Computed properties of MnAl6Si2 (P-62m)

The starting structure is a calculated one from the Alexandria database (agm002329108).

How was it computed?
Our DFT code relaxed the cell in r2SCAN, with our DFT code's soft PAW datasets, plane waves to 500 eV, Gaussian smearing of 0.1 eV. A copy was also relaxed with the hybrid HSE06 (our DFT code), PBEsol (our DFT code) and the machine-learned potential MACE-MPA-0.

Computing times, on virtual CPUs of a shared AMD EPYC server
Method | k-points | One run
r2SCAN (our DFT code) | 5×5×9 | 28 s on 1 CPU
PBEsol (our DFT code) | 5×5×9 | 25 s on 1 CPU
r2SCAN+SOC (VASP) | 5×5×9 | not given
r2SCAN+rVV10 (our DFT code) | 5×5×9 | 17 s on 1 CPU
OFR2 (VASP) | 5×5×9 | not given
HISS (our DFT code) | 5×5×9 | 84 s on 2 CPUs
HSE06 (our DFT code) | 5×5×9 | 77 s on 2 CPUs
MACE-MPA-0 | n/a | under 1 s on 1 CPU
PBEsol+DMFT (w2dynamics) | 12×6×6 | not given
One run is the wall time to compute the 9-atom cell from scratch, at fixed geometry with those k-points, plus any analysis of its bands, orbitals and charges, which differs between methods. DMFT's k-points and times are for primitive cells, which can have fewer atoms, and one run covers its bands and all the iterations of its loop.

The properties listed below are for a state with no moment on Mn. The formation energy's elemental references include antiferromagnetic fcc Mn. HSE06 tends to make a metal's bands too wide and its moments too large, so a GGA is often nearer to measurement. The density of states is a broadened average over interpolated bands, and can be 20% or more from the value at the Fermi level itself.

Where are the atoms?
The crystal is hexagonal, P-62m (No. 189), with a = 6.798 Å, c = 3.399 Å. Its sites are Al 3f (0, 0.3714, 0), 3g (0, 0.7410, 1/2); Si 2d (1/3, 2/3, 1/2); Mn 1a (0, 0, 0).

What does the calculation predict?
Property | Method and value
Formation energy (eV/atom) | r2SCAN gives 0.028, HSE06 gives 0.140, PBEsol gives −0.080, MACE-MPA-0 gives −0.061
Volume per atom (Å³) | r2SCAN gives 15.12, HSE06 gives 15.15, PBEsol gives 15.13, MACE-MPA-0 gives 14.97
Bulk modulus (GPa) | r2SCAN gives 104, HSE06 gives 107, PBEsol gives 104, MACE-MPA-0 gives 86
Density of states at E_F (states/eV per atom) | r2SCAN gives 0.28, HSE06 gives 0.23, PBEsol gives 0.33
Shear modulus (GPa) | r2SCAN gives 62, HSE06 gives 65, PBEsol gives 59, MACE-MPA-0 gives 27
Debye temperature from elasticity (K) | r2SCAN gives 575, HSE06 gives 588, PBEsol gives 564, MACE-MPA-0 gives 383

It has no band gap in r2SCAN. It has none in HISS or HSE06 either. Dynamical mean-field theory (PBEsol+DMFT in w2dynamics; U = 6 eV and J = 0.76 eV on Mn d) describes the paramagnet at 600 K. Such results depend on U and J. The paramagnet is a Fermi liquid. It has a mass enhancement of 1.2 and no large unscreened d moment.

What is known of its stability?
At 0 K, PBEsol finds no imaginary vibration at the zone centre. In r2SCAN it is unstable against its elements.